Relaxed structures: Y3PBi2

In Y3PBi2, every P atom was replaced by As or Sb. Each began in the structure of Y3PBi2, and the atoms and the lattice relaxed within its symmetry.

Y3PBi2 (P-3m1), relaxed in MS-PBEl (VASP):
{"group": "P-3m1", "cell": {"a": 4.268, "c": 10.78}, "sites": [["Bi", "2d", "1/3", "2/3", 0.8233], ["P", "1b", 0, 0, 0.5], ["Y", "1a", 0, 0, 0], ["Y", "2d", "1/3", "2/3", 0.3579]]}

Y3PBi2 (P-3m1), relaxed in r2SCAN+SOC (our DFT code):
{"group": "P-3m1", "cell": {"a": 4.273, "c": 10.711}, "sites": [["Bi", "2d", "1/3", "2/3", 0.8234], ["P", "1b", 0, 0, 0.5], ["Y", "1a", 0, 0, 0], ["Y", "2d", "1/3", "2/3", 0.3577]]}

Y3PBi2 (P-3m1), relaxed in HSE06 (our DFT code):
{"group": "P-3m1", "cell": {"a": 4.262, "c": 10.717}, "sites": [["Bi", "2d", "1/3", "2/3", 0.8232], ["P", "1b", 0, 0, 0.5], ["Y", "1a", 0, 0, 0], ["Y", "2d", "1/3", "2/3", 0.3574]]}

Y3PBi2 (P-3m1), relaxed in LDA (CP2K):
{"group": "P-3m1", "cell": {"a": 4.163, "c": 10.524}, "sites": [["Bi", "2d", "1/3", "2/3", 0.8231], ["P", "1b", 0, 0, 0.5], ["Y", "1a", 0, 0, 0], ["Y", "2d", "1/3", "2/3", 0.3589]]}

Y3AsBi2 (P-3m1), relaxed in PBEsol (our DFT code):
{"group": "P-3m1", "cell": {"a": 4.267, "c": 10.642}, "sites": [["As", "1b", 0, 0, 0.5], ["Bi", "2d", "1/3", "2/3", 0.825], ["Y", "1a", 0, 0, 0], ["Y", "2d", "1/3", "2/3", 0.3533]]}

Y3AsBi2 (P-3m1), relaxed in r2SCAN+SOC (our DFT code):
{"group": "P-3m1", "cell": {"a": 4.323, "c": 10.734}, "sites": [["As", "1b", 0, 0, 0.5], ["Bi", "2d", "1/3", "2/3", 0.8257], ["Y", "1a", 0, 0, 0], ["Y", "2d", "1/3", "2/3", 0.3521]]}

Y3AsBi2 (P-3m1), relaxed in HSE06 (our DFT code):
{"group": "P-3m1", "cell": {"a": 4.318, "c": 10.733}, "sites": [["As", "1b", 0, 0, 0.5], ["Bi", "2d", "1/3", "2/3", 0.8255], ["Y", "1a", 0, 0, 0], ["Y", "2d", "1/3", "2/3", 0.3515]]}

Y3AsBi2 (P-3m1), relaxed in LDA (CP2K):
{"group": "P-3m1", "cell": {"a": 4.219, "c": 10.52}, "sites": [["As", "1b", 0, 0, 0.5], ["Bi", "2d", "1/3", "2/3", 0.8256], ["Y", "1a", 0, 0, 0], ["Y", "2d", "1/3", "2/3", 0.3527]]}

Y3SbBi2 (P-3m1), relaxed in PBEsol (our DFT code):
{"group": "P-3m1", "cell": {"a": 4.38, "c": 10.743}, "sites": [["Bi", "2d", "1/3", "2/3", 0.8313], ["Sb", "1b", 0, 0, 0.5], ["Y", "1a", 0, 0, 0], ["Y", "2d", "1/3", "2/3", 0.3385]]}

Y3SbBi2 (P-3m1), relaxed in MS-PBEl (VASP):
{"group": "P-3m1", "cell": {"a": 4.434, "c": 10.889}, "sites": [["Bi", "2d", "1/3", "2/3", 0.8315], ["Sb", "1b", 0, 0, 0.5], ["Y", "1a", 0, 0, 0], ["Y", "2d", "1/3", "2/3", 0.338]]}

Y3SbBi2 (P-3m1), relaxed in r2SCAN+SOC (our DFT code):
{"group": "P-3m1", "cell": {"a": 4.435, "c": 10.871}, "sites": [["Bi", "2d", "1/3", "2/3", 0.8318], ["Sb", "1b", 0, 0, 0.5], ["Y", "1a", 0, 0, 0], ["Y", "2d", "1/3", "2/3", 0.338]]}

Y3SbBi2 (P-3m1), relaxed in HSE06 (our DFT code):
{"group": "P-3m1", "cell": {"a": 4.43, "c": 10.864}, "sites": [["Bi", "2d", "1/3", "2/3", 0.8315], ["Sb", "1b", 0, 0, 0.5], ["Y", "1a", 0, 0, 0], ["Y", "2d", "1/3", "2/3", 0.3378]]}

Y3AsBi2 (P-3m1), held on the lattice of Y3PBi2, relaxed in r2SCAN (our DFT code):
{"group": "P-3m1", "cell": {"a": 4.283, "c": 10.721}, "sites": [["As", "1b", 0, 0, 0.5], ["Bi", "2d", "1/3", "2/3", 0.8254], ["Y", "1a", 0, 0, 0], ["Y", "2d", "1/3", "2/3", 0.3518]]}

Y3AsBi2 (P-3m1), held on the lattice of Y3PBi2, relaxed in PBEsol (our DFT code):
{"group": "P-3m1", "cell": {"a": 4.204, "c": 10.672}, "sites": [["As", "1b", 0, 0, 0.5], ["Bi", "2d", "1/3", "2/3", 0.825], ["Y", "1a", 0, 0, 0], ["Y", "2d", "1/3", "2/3", 0.3536]]}

Y3AsBi2 (P-3m1), held on the lattice of Y3PBi2, relaxed in r2SCAN+SOC (our DFT code):
{"group": "P-3m1", "cell": {"a": 4.273, "c": 10.71}, "sites": [["As", "1b", 0, 0, 0.5], ["Bi", "2d", "1/3", "2/3", 0.8256], ["Y", "1a", 0, 0, 0], ["Y", "2d", "1/3", "2/3", 0.3523]]}

Y3AsBi2 (P-3m1), held on the lattice of Y3PBi2, relaxed in HSE06 (our DFT code):
{"group": "P-3m1", "cell": {"a": 4.262, "c": 10.716}, "sites": [["As", "1b", 0, 0, 0.5], ["Bi", "2d", "1/3", "2/3", 0.8255], ["Y", "1a", 0, 0, 0], ["Y", "2d", "1/3", "2/3", 0.3519]]}

Y3AsBi2 (P-3m1), held on the lattice of Y3PBi2, relaxed in LDA (CP2K):
{"group": "P-3m1", "cell": {"a": 4.163, "c": 10.525}, "sites": [["As", "1b", 0, 0, 0.5], ["Bi", "2d", "1/3", "2/3", 0.8255], ["Y", "1a", 0, 0, 0], ["Y", "2d", "1/3", "2/3", 0.3529]]}
